Trigonal RuIr2Co3 from first principles

RuIr2Co3 was built from RuRh2Co3 (P3m1; itself made from Co by substitution) by replacing Rh by Ir.

How was it computed?
The geometry is from PBE (VASP, 500 eV cutoff) under symmetry constraints. Single-point runs followed with LAK (VASP). Values from the machine-learned potential MACE-MPA-0 follow a separate relaxation.

Computing times, on virtual CPUs of a shared server
Method | k-points | One run
PBE (VASP) | 18×18×3 | 2.1 min on 8 CPUs
LAK (VASP) | 18×18×3 | 15 min on 6 CPUs
MACE-MPA-0 | n/a | under 1 s on 1 CPU
One run is the wall time to compute the 6-atom cell from scratch, at fixed geometry with those k-points, plus any analysis of its bands, orbitals and charges, which differs between methods.

The density of states is a broadened average over interpolated bands, and can be 20% or more from the value at the Fermi level itself. Bulk RuIr2Co3 was computed with parallel spins. At its relaxed geometry under PBE, the lower of two antiparallel starts ends within 15 meV per magnetic atom, so the true order is left open.

What does the calculation predict?
Formation energy (eV/atom): PBE gives 0.083, MACE-MPA-0 gives 0.078
Spin moment per atom (μB): PBE gives 0.81, LAK gives 1.01
Volume per atom (Å³): PBE gives 12.85, MACE-MPA-0 gives 12.91
Bulk modulus (GPa): MACE-MPA-0 gives 278
Density of states at E_F (states/eV per atom): PBE gives 1.07, LAK gives 0.88

It has no band gap in PBE, and the states at the Fermi level are mainly Co d and Ir d.

What is known of its stability?
At 0 K, MACE-MPA-0 finds no imaginary vibration at the zone centre. In PBE it is unstable against its elements.

Where are the atoms?
The crystal is trigonal (P3m1). Its primitive cell in extended XYZ format, in Å:
6
Lattice="2.6741 0 0 -1.337 2.3158 0 0 0 12.4478" pbc="T T T"
Co 1.337 0.772 0.864
Co 1.337 0.772 9.46
Co 0 0 11.398
Ru 0 0 7.43
Ir 0 0 2.945
Ir 1.337 0.772 5.246